Relaxed structures from a DFT study of interstitial P in GaAs (F-43m)

They can include metastable forms and reference structures, such as a clean host or a free molecule. Learned potentials proposed many of the starting structures, and made any amorphous part.

A periodic cell (As27Ga27P, charge -3), relaxed in r2SCAN:
55
Lattice="-8.502 0 8.502 0 8.502 8.502 -8.502 8.502 0" pbc="T T T"
Ga -8.499 11.29 2.858
As -4.215 4.201 4.216
As -7.08 7.017 4.199
As -9.933 9.842 4.2
Ga -5.636 5.635 5.637
Ga -8.492 8.454 5.627
Ga -11.27 11.29 5.646
Ga -5.64 11.289 5.649
Ga -6.216 0.499 6.225
As -9.922 7.022 7.041
As -9.865 12.696 7
As -7.064 4.219 7.059
As -4.197 7.016 7.082
As -7.056 9.843 7.064
As -12.69 9.976 7.084
Ga -7.895 0.572 7.909
As -8.095 15.248 8.079
Ga -8.483 5.639 8.481
Ga -11.329 8.475 8.456
Ga -5.622 8.45 8.499
Ga -8.47 11.308 8.474
Ga -2.852 11.285 8.503
Ga -14.09 11.369 8.534
Ga -11.244 14.085 8.512
As -12.767 7.053 9.846
As -9.904 4.207 9.908
As -7.043 7.019 9.925
As -4.195 9.837 9.943
As -9.885 9.864 9.887
As -12.695 12.739 9.922
As -6.994 12.692 9.874
As -9.872 15.548 9.871
As -15.535 9.993 9.952
Ga -8.51 14.085 11.245
Ga -11.317 5.653 11.307
Ga -14.169 8.462 11.287
Ga -8.46 8.473 11.329
Ga -11.315 11.268 11.312
Ga -5.643 11.282 11.278
Ga -14.112 14.082 11.368
Ga -11.334 16.792 11.35
As -12.729 9.844 12.738
As -7.09 9.969 12.696
As -15.605 12.682 12.749
As -9.927 12.74 12.693
As -9.852 7.046 12.761
As -12.823 15.534 12.819
Ga -8.546 11.366 14.087
Ga -11.37 14.085 14.11
Ga -11.282 8.458 14.173
Ga -16.796 14.301 14.258
P -14.544 15.252 14.533
As -9.946 9.982 15.545
As -12.737 12.678 15.613
Ga -14.268 14.296 16.794

A periodic cell (As27Ga27P, charge -1), relaxed in r2SCAN:
55
Lattice="-8.502 0 8.502 0 8.502 8.502 -8.502 8.502 0" pbc="T T T"
Ga -8.489 11.302 2.834
As -4.227 4.213 4.228
As -7.067 7.061 4.206
As -9.921 9.872 4.212
Ga -5.602 0.173 5.611
Ga -8.494 2.886 5.631
Ga -5.629 5.667 5.628
Ga -8.488 8.48 5.633
Ga -11.315 11.288 5.648
As -9.907 12.68 7.005
As -7.064 4.272 7.062
As -9.914 7.064 7.056
As -4.208 7.062 7.068
As -7.061 9.875 7.061
As -12.725 9.956 7.101
As -7.935 15.141 7.945
Ga -5.635 2.889 8.495
Ga -8.496 5.671 8.495
Ga -11.317 8.489 8.479
Ga -5.634 8.481 8.489
Ga -8.471 11.323 8.473
Ga -2.82 11.296 8.498
Ga -11.269 14.132 8.46
Ga -8.566 0.255 8.555
As -9.896 4.218 9.904
As -12.737 7.067 9.88
As -7.057 7.066 9.916
As -9.889 9.902 9.892
As -4.206 9.867 9.925
As -15.53 9.979 9.928
As -6.991 12.678 9.897
As -12.712 12.767 9.91
As -9.911 15.574 9.913
Ga -11.314 5.636 11.315
Ga -14.152 8.479 11.299
Ga -8.479 8.489 11.32
Ga -11.312 11.314 11.307
Ga -5.645 11.284 11.314
Ga -8.45 14.127 11.257
Ga -11.319 16.91 11.328
Ga -14.16 14.135 11.352
As -9.88 7.067 12.741
As -12.729 9.893 12.724
As -7.096 9.95 12.731
As -15.597 12.681 12.721
As -9.903 12.763 12.702
As -12.728 15.563 12.734
Ga -11.307 8.481 14.146
Ga -14.146 11.305 14.149
Ga -11.343 14.127 14.153
Ga -16.931 14.196 14.157
P -14.683 15.119 14.689
As -9.931 9.977 15.525
As -12.696 12.664 15.598
Ga -14.129 14.191 16.911

A periodic cell (As27Ga27P, charge +1), relaxed in r2SCAN:
55
Lattice="-8.502 0 8.502 0 8.502 8.502 -8.502 8.502 0" pbc="T T T"
Ga -2.831 2.826 0.026
Ga -5.771 5.756 0.018
Ga -8.482 5.748 2.748
Ga -2.842 0.03 2.817
Ga -0.044 2.845 2.808
Ga -5.673 2.856 2.829
Ga -5.756 8.507 2.754
As -4.262 4.269 4.241
As -7.098 7.104 4.24
As -9.934 9.933 4.243
Ga -8.518 8.526 5.648
Ga -5.691 0.034 5.659
Ga -8.481 2.827 5.674
Ga -2.85 2.849 5.653
Ga -5.676 5.683 5.65
Ga -0.045 5.683 5.656
Ga -11.31 5.872 5.68
Ga -2.818 8.467 5.687
Ga -5.883 11.325 5.689
As -7.092 4.275 7.067
As -9.865 7.131 7.137
As -4.264 7.082 7.08
As -12.763 9.933 7.069
As -7.12 9.863 7.147
As -9.93 12.755 7.074
Ga -5.692 2.843 8.465
Ga -8.472 5.665 8.532
Ga -2.841 5.673 8.472
Ga -11.359 8.524 8.483
Ga -5.649 8.469 8.541
Ga -8.514 11.352 8.487
As -9.941 4.279 9.911
As -12.771 7.108 9.903
As -9.855 9.861 9.879
As -4.265 9.935 9.923
As -15.637 9.955 9.873
As -12.762 12.753 9.86
As -7.097 12.769 9.91
As -9.953 15.62 9.88
As -7.035 7.04 9.967
Ga -11.307 11.307 11.137
Ga -11.362 5.684 11.322
Ga -8.462 8.468 11.35
Ga -14.106 14.099 11.398
As -9.934 7.089 12.732
As -7.085 9.938 12.737
As -9.859 12.744 12.736
As -15.659 12.766 12.738
As -12.772 15.649 12.739
As -12.747 9.845 12.759
P -12.055 12.034 13.481
As -15.637 15.625 15.549
As -9.949 9.949 15.561
As -12.771 12.746 15.658
Ga -8.553 8.536 16.959

A periodic cell (As27Ga27P, charge -2, atomic moments summing to 0.6 μB), relaxed in r2SCAN:
55
Lattice="-8.502 0 8.502 0 8.502 8.502 -8.502 8.502 0" pbc="T T T"
Ga -8.522 11.281 2.845
As -4.231 4.216 4.228
As -7.078 7.047 4.196
As -9.95 9.845 4.206
Ga -5.642 5.663 5.636
Ga -8.497 8.47 5.629
Ga -11.321 11.278 5.639
Ga -5.636 11.276 5.647
Ga -6.2 0.406 6.202
As -9.927 7.041 7.043
As -9.889 12.674 6.989
As -7.069 4.254 7.066
As -4.203 7.043 7.08
As -7.06 9.853 7.065
As -12.737 9.975 7.119
As -8.021 15.136 8.027
Ga -8.039 0.469 8.052
Ga -8.49 5.667 8.489
Ga -11.332 8.478 8.469
Ga -5.631 8.468 8.504
Ga -8.474 11.309 8.473
Ga -2.836 11.277 8.534
Ga -14.085 11.433 8.54
Ga -11.23 14.125 8.481
As -9.846 15.604 9.839
As -9.901 4.218 9.909
As -12.756 7.044 9.852
As -7.045 7.038 9.934
As -9.885 9.871 9.889
As -15.505 10.015 9.945
As -6.987 12.678 9.88
As -12.665 12.777 9.924
As -4.205 9.842 9.958
Ga -8.48 14.125 11.223
Ga -11.319 5.643 11.314
Ga -14.154 8.464 11.284
Ga -8.473 8.474 11.338
Ga -11.307 11.28 11.307
Ga -5.645 11.277 11.317
Ga -11.338 16.794 11.349
Ga -14.114 14.096 11.356
As -12.718 9.854 12.728
As -7.127 9.974 12.741
As -15.587 12.65 12.718
As -9.92 12.774 12.662
As -9.858 7.037 12.76
As -12.819 15.532 12.822
Ga -8.551 11.423 14.092
Ga -11.348 14.094 14.109
Ga -11.285 8.458 14.162
Ga -16.824 14.222 14.189
P -14.547 15.185 14.535
As -9.943 10 15.525
As -12.694 12.643 15.592
Ga -14.17 14.233 16.796

A periodic cell (As27Ga27P, atomic moments summing to 0.5 μB), relaxed in r2SCAN:
55
Lattice="-8.502 0 8.502 0 8.502 8.502 -8.502 8.502 0" pbc="T T T"
Ga -8.501 11.298 2.816
As -4.228 4.227 4.23
As -7.062 7.071 4.215
As -9.916 9.88 4.218
Ga -5.575 0.169 5.592
Ga -8.486 2.875 5.635
Ga -5.635 5.667 5.634
Ga -8.486 8.485 5.635
Ga -11.319 11.294 5.636
As -9.924 12.688 7.027
As -7.061 4.264 7.061
As -9.905 7.071 7.058
As -4.216 7.071 7.062
As -12.716 9.95 7.102
As -7.06 9.882 7.059
As -7.916 15.126 7.914
Ga -5.635 2.882 8.488
Ga -14.073 5.598 8.477
Ga -8.486 5.668 8.484
Ga -11.304 8.491 8.478
Ga -5.637 8.486 8.484
Ga -8.468 11.32 8.464
Ga -2.811 11.3 8.502
Ga -11.291 14.155 8.47
Ga -8.59 0.246 8.604
As -9.891 4.229 9.895
As -12.728 7.073 9.884
As -7.059 7.07 9.905
As -9.885 9.91 9.892
As -4.218 9.883 9.914
As -15.519 9.97 9.931
As -7.027 12.693 9.917
As -12.71 12.76 9.906
As -9.937 15.589 9.935
Ga -11.311 5.634 11.313
Ga -14.144 8.481 11.311
Ga -8.475 8.489 11.31
Ga -11.309 11.318 11.309
Ga -5.634 11.299 11.317
Ga -14.15 14.15 11.324
Ga -8.47 14.155 11.288
Ga -11.336 16.942 11.335
As -9.881 7.07 12.733
As -12.721 9.897 12.727
As -7.093 9.944 12.722
As -15.573 12.67 12.686
As -9.901 12.758 12.71
As -12.728 15.571 12.725
Ga -11.307 8.48 14.148
Ga -14.149 11.302 14.148
Ga -16.987 14.09 14.082
Ga -11.322 14.15 14.143
P -14.754 15.121 14.757
As -9.923 9.964 15.528
As -12.677 12.668 15.569

A periodic cell (As27Ga27P, charge +1), relaxed in r2SCAN:
55
Lattice="-8.502 0 8.502 0 8.502 8.502 -8.502 8.502 0" pbc="T T T"
P -7.357 7.717 0.565
Ga -8.484 5.79 2.726
Ga -0.075 2.775 2.797
Ga -5.7 2.908 2.811
As -4.245 4.283 4.235
As -7.08 7.132 4.219
As -9.971 9.905 4.248
Ga -5.585 0.138 5.626
Ga -8.472 2.889 5.626
Ga -5.692 5.687 5.626
Ga -8.512 8.514 5.649
Ga -2.889 8.491 5.647
Ga -5.688 11.334 5.645
Ga -2.794 2.915 5.655
As -7.08 4.269 7.068
As -9.911 7.087 7.06
As -4.312 7.102 7.071
As -7.113 9.94 7.062
As -12.665 9.965 7.073
As -9.919 12.825 7.121
Ga -5.648 2.83 8.421
Ga -13.975 5.58 8.477
Ga -3.008 5.603 8.484
Ga -8.506 5.675 8.482
Ga -11.28 8.515 8.495
Ga -5.72 8.523 8.492
Ga -8.497 11.365 8.49
Ga -2.878 11.351 8.511
Ga -0.872 8.48 8.606
As -9.917 4.241 9.888
As -12.656 7.083 9.916
As -7.115 7.097 9.911
As -15.449 9.896 9.911
As -9.899 9.955 9.916
As -4.321 9.958 9.909
As -12.84 12.695 9.938
As -7.074 12.816 9.857
As -10.364 15.482 10.137
Ga -5.74 5.654 11.323
Ga -8.502 8.53 11.334
Ga -11.312 11.368 11.331
Ga -11.278 5.667 11.351
Ga -14.045 8.502 11.384
Ga -3.073 8.564 11.467
As -7.081 9.963 12.733
As -15.637 12.716 12.732
As -9.882 12.803 12.703
As -9.901 7.122 12.773
As -12.72 9.964 12.757
As -12.86 15.551 12.805
Ga -11.31 14.175 14.135
Ga -8.493 5.712 14.192
As -10.024 10.02 15.498
As -12.688 12.694 15.514
As -15.262 15.522 15.463

A periodic cell (As27Ga27P, charge +1), relaxed in r2SCAN:
55
Lattice="-8.502 0 8.502 0 8.502 8.502 -8.502 8.502 0" pbc="T T T"
Ga -5.567 5.593 0.108
Ga -8.624 8.451 0.204
Ga -2.79 5.642 2.869
Ga -5.69 8.49 2.887
Ga -8.521 11.336 2.918
As -4.296 4.242 4.197
As -7.118 7.059 4.268
As -9.953 9.88 4.262
Ga -2.896 2.812 5.58
Ga -11.337 5.636 5.718
Ga -5.686 5.645 5.656
Ga -8.53 8.475 5.681
Ga -2.839 8.488 5.679
Ga -5.677 11.327 5.691
As -9.982 12.732 7.05
As -7.059 4.204 7.087
As -9.913 7.04 7.109
As -4.267 7.059 7.064
P -14.957 9.07 7.115
As -7.112 9.905 7.076
As -12.735 9.871 7.22
Ga -8.498 5.598 8.498
Ga -2.882 5.638 8.487
Ga -5.686 8.481 8.463
Ga -8.552 11.32 8.454
Ga -11.321 8.394 8.558
Ga -14.181 11.372 8.621
As -7.165 12.784 9.849
As -9.909 4.215 9.942
As -7.1 7.06 9.877
As -9.989 9.937 9.879
As -4.248 9.898 9.857
As -12.741 7.059 10.005
As -15.622 9.915 10.014
As -12.748 12.767 9.976
As -10.028 15.507 9.999
Ga -5.649 11.433 11.128
Ga -8.575 8.47 11.209
Ga -5.711 5.666 11.322
Ga -2.879 8.497 11.323
Ga -11.351 11.327 11.378
Ga -8.535 14.139 11.375
As -7.202 10.101 12.385
As -12.731 15.535 12.716
As -9.898 7.106 12.756
As -12.761 9.91 12.785
As -9.92 12.713 12.81
As -15.579 12.761 12.787
Ga -5.676 8.724 13.517
Ga -8.504 5.68 14.166
Ga -8.448 11.262 14.176
As -9.874 9.845 15.6
As -12.736 12.714 15.619
As -15.661 15.423 15.892
Ga -11.28 11.292 16.989

A periodic cell (As64Ga64P, charge +1), relaxed in r2SCAN:
129
Lattice="-11.336 0 11.336 0 11.336 11.336 -11.336 11.336 0" pbc="T T T"
Ga -5.649 5.629 0.021
P -10.166 10.643 0.547
Ga -0.07 2.761 2.791
Ga -11.337 8.581 2.761
Ga -2.834 5.646 2.85
As -7.09 7.089 4.246
As -9.922 9.946 4.231
As -4.271 4.248 4.258
As -12.801 12.716 4.251
Ga -8.528 8.498 5.646
Ga -2.844 2.841 5.671
Ga -5.681 5.673 5.67
Ga -2.824 8.487 5.688
Ga -11.353 11.323 5.668
Ga -5.656 11.307 5.688
Ga -8.521 14.151 5.668
Ga -11.347 16.975 5.667
As -7.093 4.254 7.085
As -9.939 7.085 7.07
As -4.263 7.085 7.092
As -12.768 9.909 7.08
As -7.119 9.912 7.072
As -15.588 12.75 7.079
As -9.944 12.745 7.08
As -12.767 15.588 7.096
Ga -8.388 0.087 8.424
Ga -11.31 2.842 8.493
Ga -5.63 2.865 8.484
Ga -8.521 5.672 8.483
Ga -2.829 5.693 8.512
Ga -11.349 8.495 8.495
Ga -5.721 8.482 8.484
Ga -0.018 8.534 8.541
Ga -14.171 11.334 8.498
Ga -8.531 11.325 8.497
Ga -2.935 11.305 8.467
Ga -11.35 14.164 8.504
Ga -5.71 14.155 8.498
Ga -8.516 16.983 8.502
As -9.924 4.252 9.918
As -12.759 7.071 9.913
As -7.117 7.07 9.92
As -15.574 9.903 9.911
As -9.94 9.909 9.919
As -4.334 9.908 9.912
As -7.126 12.749 9.918
As -18.343 12.768 9.905
As -12.76 12.75 9.921
As -15.575 15.604 9.924
As -9.941 15.587 9.921
As -12.77 18.455 9.959
Ga -8.428 2.868 11.262
Ga -5.717 5.629 11.328
Ga -11.354 5.657 11.336
Ga -19.665 8.384 11.331
Ga -3.021 8.405 11.319
Ga -14.166 8.487 11.335
Ga -8.533 8.486 11.335
Ga -16.964 11.319 11.343
Ga -11.349 11.329 11.338
Ga -5.733 11.329 11.346
Ga -14.166 14.175 11.337
Ga -8.529 14.171 11.341
Ga -11.342 17.008 11.342
Ga -0.898 11.303 11.432
Ga -2.946 14.208 11.359
As -12.779 4.226 12.735
As -9.919 18.452 12.718
As -15.567 7.058 12.755
As -9.943 7.067 12.757
As -18.349 9.894 12.771
As -12.759 9.908 12.755
As -7.13 9.905 12.765
As -21.041 12.769 12.77
As -15.572 12.753 12.757
As -9.94 12.751 12.757
As -4.342 12.768 12.768
As -18.434 15.569 12.768
As -12.759 15.597 12.756
As -7.124 15.602 12.758
As -15.685 18.346 12.78
As -13.196 21.117 12.959
Ga -8.544 5.635 14.168
Ga -16.954 8.476 14.19
Ga -11.354 8.489 14.175
Ga -5.735 8.476 14.183
Ga -14.162 11.332 14.176
Ga -8.533 11.334 14.181
Ga -16.983 14.168 14.172
Ga -11.346 14.176 14.17
Ga -5.73 14.194 14.189
Ga -14.169 17.011 14.18
Ga -8.533 17.031 14.168
Ga -19.701 11.326 14.26
Ga -3.068 11.37 14.31
As -12.757 7.068 15.598
As -15.562 9.912 15.606
As -9.941 9.907 15.596
As -18.357 12.774 15.645
As -12.754 12.754 15.592
As -7.119 12.753 15.601
As -21.293 15.519 15.554
As -15.584 15.592 15.591
As -9.94 15.605 15.582
As -18.474 18.385 15.599
As -12.739 18.451 15.555
As -15.707 21.216 15.67
Ga -8.537 8.483 17.013
Ga -11.347 11.333 17.007
Ga -5.723 11.341 17.043
Ga -14.176 14.165 17.001
Ga -8.521 14.195 16.996
Ga -17.021 16.991 17.002
Ga -11.366 17.013 16.993
Ga -14.172 19.822 16.994
As -12.765 9.934 18.445
As -15.617 12.759 18.408
As -9.923 12.757 18.413
As -18.449 15.577 18.409
As -12.762 15.576 18.425
As -21.282 18.418 18.45
As -15.583 18.401 18.405
As -18.427 21.222 18.419
Ga -14.178 16.994 19.837
Ga -16.979 19.818 19.829
As -20.938 21.176 21.134
As -12.935 12.854 21.166
As -15.624 15.585 21.234
As -18.34 18.33 21.219

A periodic cell (As64Ga64P, charge -1), relaxed in r2SCAN:
129
Lattice="-11.336 0 11.336 0 11.336 11.336 -11.336 11.336 0" pbc="T T T"
Ga -0.157 0.247 0.153
Ga -5.675 2.844 2.835
Ga -5.693 8.505 2.81
Ga -2.899 0.025 2.899
As -7.095 7.078 4.235
As -9.928 9.921 4.228
As -4.253 4.258 4.253
As -12.761 12.771 4.257
Ga -5.614 0.01 5.615
Ga -8.5 8.512 5.647
Ga -2.834 2.844 5.675
Ga -8.495 2.853 5.667
Ga -5.66 5.694 5.66
Ga -2.811 8.506 5.694
Ga -11.336 11.34 5.654
Ga -11.326 16.968 5.66
As -7.076 4.273 7.078
As -9.921 7.098 7.072
As -4.236 7.078 7.096
As -12.759 9.926 7.074
As -7.081 9.917 7.08
As -15.587 12.764 7.079
As -9.916 12.751 7.077
As -12.757 15.575 7.083
Ga -8.39 0.146 8.397
Ga -11.337 2.893 8.498
Ga -5.665 2.853 8.496
Ga -8.491 5.696 8.491
Ga -11.34 8.512 8.495
Ga -5.648 8.512 8.501
Ga -14.179 11.34 8.499
Ga -8.498 11.337 8.498
Ga -11.333 14.169 8.501
Ga -14.184 16.959 8.52
Ga -8.496 16.995 8.497
As -9.918 4.297 9.918
As -12.762 7.099 9.916
As -7.072 7.098 9.922
As -15.604 9.922 9.907
As -9.918 9.92 9.918
As -4.23 9.921 9.929
As -18.411 12.817 9.93
As -12.755 12.752 9.918
As -7.077 12.75 9.917
As -15.599 15.568 9.923
As -9.917 15.579 9.919
As -12.77 18.369 9.876
As -10.775 20.837 10.77
Ga -14.194 2.878 11.348
Ga -8.499 2.894 11.339
Ga -11.345 5.695 11.347
Ga -14.187 8.513 11.334
Ga -8.495 8.512 11.341
Ga -11.338 11.337 11.339
Ga -5.654 11.341 11.339
Ga -17.011 11.351 11.319
Ga -14.17 14.168 11.342
Ga -8.5 14.168 11.335
Ga -16.987 17.014 11.338
Ga -11.333 17.009 11.335
Ga -5.654 16.964 11.329
Ga -14.12 19.841 11.332
As -15.599 7.083 12.745
As -18.442 9.947 12.721
As -12.748 15.585 12.748
As -15.567 18.429 12.742
As -12.765 4.281 12.766
As -9.915 7.099 12.764
As -12.755 9.916 12.756
As -7.075 9.926 12.76
As -15.59 12.75 12.754
As -9.918 12.751 12.757
As -4.256 12.772 12.761
As -21.246 12.851 12.792
As -18.41 15.615 12.761
As -7.081 15.576 12.758
As -9.87 18.376 12.76
As -12.855 21.317 12.854
Ga -11.329 19.843 14.114
Ga -11.348 2.879 14.196
Ga -14.181 5.696 14.184
Ga -11.334 8.513 14.19
Ga -19.857 11.346 14.152
Ga -14.175 11.332 14.176
Ga -8.498 11.341 14.181
Ga -17.002 14.174 14.168
Ga -11.342 14.169 14.171
Ga -19.834 17.015 14.184
Ga -14.163 17.005 14.164
Ga -8.521 16.963 14.18
Ga -16.998 19.826 14.165
As -12.743 7.083 15.602
As -15.587 9.902 15.586
As -9.906 9.922 15.606
As -18.419 12.746 15.574
As -12.752 12.75 15.591
As -7.078 12.764 15.589
As -21.247 15.584 15.588
As -15.583 15.59 15.583
As -9.921 15.569 15.598
As -18.421 18.43 15.596
As -12.737 18.43 15.563
As -15.587 21.235 15.589
Ga -16.998 11.334 16.997
Ga -11.318 11.352 17.014
Ga -19.828 14.165 16.998
Ga -14.168 14.175 17.002
Ga -17.001 17.005 17.001
Ga -11.336 17.014 16.985
Ga -19.829 19.841 17.043
Ga -14.161 19.824 16.996
As -18.331 21.302 18.335
As -12.723 9.947 18.444
As -15.576 12.748 18.418
As -9.926 12.814 18.415
As -18.415 15.58 18.414
As -12.759 15.616 18.409
As -21.272 18.363 18.388
As -15.592 18.429 18.419
Ga -16.999 14.165 19.829
Ga -14.181 17.015 19.834
Ga -17.037 19.838 19.828
Ga -22.629 19.856 19.831
Ga -14.155 11.347 19.857
P -20.425 20.809 20.431
As -12.792 12.852 21.244
As -15.585 15.584 21.247
As -18.379 18.356 21.27
Ga -19.818 19.858 22.614

A periodic cell (As64Ga64P, charge +1), relaxed in r2SCAN:
129
Lattice="-11.336 0 11.336 0 11.336 11.336 -11.336 11.336 0" pbc="T T T"
Ga -5.651 5.633 0.023
P -10.137 10.71 0.581
Ga -0.057 2.767 2.787
Ga -2.836 5.645 2.85
Ga -8.531 5.696 2.832
As -7.09 7.09 4.245
As -9.926 9.95 4.218
As -12.795 12.714 4.242
As -4.274 4.246 4.256
Ga -8.532 8.503 5.639
Ga -5.717 0.012 5.705
Ga -2.841 2.841 5.661
Ga -8.519 2.863 5.659
Ga -5.681 5.675 5.667
Ga -2.829 8.485 5.686
Ga -11.352 11.321 5.667
Ga -5.654 11.306 5.693
Ga -8.519 14.151 5.671
Ga -11.344 16.982 5.67
As -7.087 4.252 7.083
As -9.939 7.086 7.063
As -4.268 7.086 7.09
As -12.767 9.905 7.079
As -7.125 9.911 7.068
As -15.581 12.748 7.072
As -9.944 12.745 7.08
As -12.767 15.584 7.09
Ga -8.392 0.085 8.424
Ga -11.309 2.832 8.499
Ga -5.623 2.863 8.477
Ga -8.519 5.676 8.474
Ga -2.836 5.685 8.502
Ga -16.979 8.485 8.493
Ga -11.346 8.494 8.495
Ga -5.732 8.481 8.478
Ga -0.036 8.538 8.546
Ga -14.17 11.333 8.495
Ga -8.532 11.324 8.497
Ga -2.944 11.305 8.463
Ga -11.352 14.164 8.502
Ga -5.714 14.157 8.499
Ga -8.515 16.984 8.504
As -9.921 4.258 9.91
As -12.759 7.072 9.913
As -7.118 7.066 9.919
As -15.573 9.903 9.91
As -9.94 9.908 9.919
As -4.343 9.905 9.905
As -12.762 12.747 9.919
As -7.128 12.748 9.917
As -18.34 12.768 9.898
As -15.576 15.601 9.923
As -9.942 15.584 9.918
As -12.781 18.441 9.956
Ga -8.404 2.897 11.248
Ga -5.716 5.63 11.325
Ga -11.351 5.659 11.335
Ga -19.677 8.394 11.329
Ga -3.047 8.387 11.308
Ga -14.167 8.487 11.338
Ga -8.531 8.486 11.336
Ga -16.964 11.319 11.342
Ga -11.349 11.329 11.339
Ga -5.737 11.327 11.343
Ga -14.168 14.172 11.336
Ga -8.53 14.172 11.342
Ga -11.345 17.005 11.342
Ga -0.9 11.264 11.428
Ga -2.949 14.203 11.361
As -12.779 4.227 12.73
As -9.923 18.45 12.718
As -15.568 7.058 12.758
As -9.941 7.067 12.758
As -18.351 9.893 12.769
As -12.759 9.908 12.757
As -7.129 9.902 12.766
As -9.938 12.749 12.758
As -20.986 12.819 12.782
As -15.573 12.751 12.758
As -4.348 12.765 12.77
As -18.421 15.576 12.773
As -12.761 15.591 12.757
As -7.125 15.602 12.757
As -15.693 18.339 12.787
As -13.213 21.083 12.942
Ga -11.349 19.902 14.104
Ga -8.538 5.639 14.169
Ga -16.956 8.478 14.192
Ga -11.352 8.489 14.176
Ga -5.733 8.48 14.189
Ga -14.165 11.329 14.178
Ga -8.53 11.335 14.183
Ga -16.982 14.165 14.177
Ga -11.345 14.174 14.173
Ga -5.734 14.196 14.192
Ga -14.173 17.004 14.18
Ga -19.688 11.331 14.265
Ga -3.061 11.365 14.301
As -12.756 7.066 15.597
As -15.564 9.909 15.606
As -9.938 9.906 15.596
As -12.755 12.751 15.593
As -7.119 12.752 15.603
As -21.286 15.525 15.559
As -15.584 15.588 15.596
As -9.938 15.605 15.581
As -18.472 18.388 15.603
As -12.746 18.442 15.561
As -18.349 12.772 15.656
As -15.703 21.217 15.674
Ga -8.531 8.489 17.017
Ga -11.346 11.331 17.006
Ga -14.177 14.161 17.006
Ga -17.021 16.991 17.004
Ga -11.364 17.009 16.995
Ga -14.177 19.823 16.998
As -12.77 9.935 18.439
As -15.623 12.761 18.41
As -9.919 12.757 18.409
As -18.45 15.579 18.41
As -12.758 15.57 18.429
As -15.582 18.397 18.408
As -18.416 21.226 18.416
As -21.281 18.427 18.458
Ga -14.177 16.99 19.841
As -12.938 12.834 21.17
As -15.628 15.584 21.236
As -18.343 18.334 21.219
As -20.97 21.202 21.153

A periodic cell (As64Ga64P, atomic moments summing to 0.5 μB), relaxed in r2SCAN:
129
Lattice="-11.336 0 11.336 0 11.336 11.336 -11.336 11.336 0" pbc="T T T"
Ga -2.862 2.866 0.017
Ga -0.194 0.239 0.195
Ga -5.68 2.843 2.838
Ga -2.845 5.681 2.845
Ga -5.682 8.495 2.822
Ga -8.52 11.331 2.829
Ga -2.924 0.036 2.923
Ga -0.017 2.866 2.864
As -7.092 7.079 4.247
As -9.927 9.917 4.247
As -4.255 4.252 4.254
As -12.765 12.767 4.268
Ga -5.62 0.015 5.621
Ga -11.341 16.959 5.641
Ga -8.496 2.845 5.664
Ga -2.838 2.844 5.679
Ga -5.663 5.679 5.663
Ga -8.503 8.502 5.663
Ga -2.821 8.495 5.682
Ga -11.342 11.338 5.665
Ga -5.663 11.325 5.664
Ga -8.497 14.153 5.661
As -7.079 4.26 7.079
As -9.922 7.086 7.08
As -4.248 7.079 7.092
As -12.758 9.92 7.082
As -7.084 9.916 7.085
As -9.917 12.746 7.081
As -15.585 12.758 7.082
As -12.755 15.577 7.087
Ga -8.38 0.117 8.384
Ga -11.342 19.726 8.416
Ga -5.663 2.845 8.496
Ga -11.331 2.869 8.504
Ga -8.494 5.679 8.494
Ga -11.338 8.505 8.498
Ga -5.663 8.502 8.504
Ga -14.174 11.339 8.498
Ga -8.502 11.332 8.503
Ga -2.828 11.331 8.521
Ga -11.335 14.162 8.5
Ga -5.66 14.154 8.498
Ga -14.191 16.969 8.505
Ga -8.491 16.97 8.492
As -9.92 4.28 9.921
As -12.758 7.088 9.914
As -7.081 7.086 9.923
As -15.59 9.914 9.909
As -9.919 9.914 9.919
As -4.247 9.917 9.928
As -12.753 12.747 9.919
As -7.081 12.746 9.918
As -18.409 12.79 9.928
As -15.594 15.571 9.922
As -9.917 15.573 9.917
As -12.788 18.379 9.908
As -10.772 20.823 10.766
Ga -8.503 2.87 11.333
Ga -11.345 5.683 11.345
Ga -14.175 8.502 11.335
Ga -8.499 8.505 11.338
Ga -17 11.337 11.32
Ga -11.335 11.332 11.336
Ga -5.665 11.338 11.343
Ga -14.17 14.161 11.337
Ga -8.5 14.162 11.336
Ga -16.996 17.003 11.335
Ga -11.332 16.996 11.332
Ga -5.639 16.958 11.342
Ga -8.412 19.729 11.337
Ga -14.158 19.855 11.357
As -15.591 7.08 12.747
As -18.436 9.929 12.727
As -12.749 15.577 12.749
As -12.763 4.268 12.763
As -9.914 7.087 12.757
As -12.751 9.913 12.753
As -7.082 9.919 12.757
As -15.587 12.744 12.754
As -9.919 12.748 12.753
As -21.246 12.83 12.798
As -4.268 12.768 12.764
As -18.416 15.598 12.758
As -7.087 15.578 12.755
As -15.578 18.413 12.751
As -9.906 18.384 12.784
As -12.882 21.318 12.883
Ga -11.333 8.501 14.177
Ga -14.171 11.325 14.173
Ga -8.498 11.339 14.174
Ga -17.002 14.167 14.167
Ga -11.336 14.162 14.17
Ga -19.837 17.006 14.176
Ga -14.165 16.993 14.167
Ga -8.506 16.971 14.189
Ga -17.001 19.829 14.162
Ga -11.356 19.855 14.157
As -12.747 7.08 15.591
As -15.585 9.901 15.586
As -9.908 9.915 15.59
As -18.416 12.739 15.576
As -12.751 12.744 15.589
As -7.082 12.759 15.587
As -21.246 15.577 15.585
As -15.583 15.58 15.585
As -9.921 15.571 15.594
As -18.411 18.416 15.583
As -12.749 18.413 15.579
As -15.601 21.229 15.602
Ga -11.319 11.336 17.003
Ga -14.166 14.166 17.003
Ga -16.999 16.995 17
Ga -11.334 17.003 16.996
Ga -19.814 19.843 17.004
Ga -14.161 19.828 17.001
As -18.333 21.287 18.334
As -12.727 9.928 18.437
As -15.576 12.739 18.417
As -9.926 12.788 18.411
As -18.408 15.562 18.409
As -12.756 15.598 18.416
As -21.235 18.341 18.351
As -15.581 18.415 18.412
Ga -14.174 17.004 19.837
Ga -17.002 19.842 19.813
P -20.504 20.796 20.509
As -12.797 12.83 21.246
As -15.584 15.577 21.246
As -18.346 18.339 21.234
